Orthorhombic HfVP2 from first principles

This crystal was built from NbVP2 (Imm2; itself made from NbAs by substitution) by replacing Nb by Hf.

PBE: plane-wave DFT (GPAW), gave the structure
MACE-MPA-0: machine-learned potential, relaxed for itself
SCAN: meta-GGA DFT (VASP), at the PBE geometry

Computing times, on virtual CPUs of a shared server
Method | k-points | One run
PBE (GPAW) | 11×11×11 | 4.6 min on 8 CPUs
SCAN (VASP) | 11×11×11 | not given
MACE-MPA-0 | n/a | under 1 s on 1 CPU
One run is the wall time to compute the 4-atom cell from scratch, at fixed geometry with those k-points, plus any analysis of its bands, orbitals and charges, which differs between methods.

The density of states is a broadened average over interpolated bands, and can be 20% or more from the value at the Fermi level itself. The formation energy's elemental references include orthorhombic P. The Fermi velocity is from interpolated bands, which at times puts it 10 to 20% too low. The spins were started parallel, and another order may lie lower.

Property | Method and value
Formation energy (eV/atom) | PBE gives −0.921, MACE-MPA-0 gives −0.918
Spin moment per atom (μB) | PBE gives 0.14, SCAN gives 0.24
Volume per atom (Å³) | PBE gives 15.91, MACE-MPA-0 gives 15.59
Bulk modulus (GPa) | MACE-MPA-0 gives 151
Density of states at E_F (states/eV per atom) | PBE gives 0.74, SCAN gives 0.41
Mean Fermi velocity (10⁵ m/s) | PBE gives 2.1, SCAN gives 2.3

It has no band gap in PBE, and the states at the Fermi level are mainly V d and Hf d.

At 0 K, MACE-MPA-0 finds no imaginary vibration in a supercell of 16 atoms.

The crystal is orthorhombic (Imm2). Its primitive cell in JSON:
{"lattice_angstrom": [[0.0, -3.2648, 0.0], [-3.3739, 0.0, 0.0], [1.6869, -1.6324, -5.7781]], "species": ["P", "P", "V", "Hf"], "fractional": [[0.9261, 0.0739, 0.1477], [0.1534, 0.3466, 0.6932], [0.5013, 0.4987, 0.9974], [0.7532, 0.7468, 0.4937]]}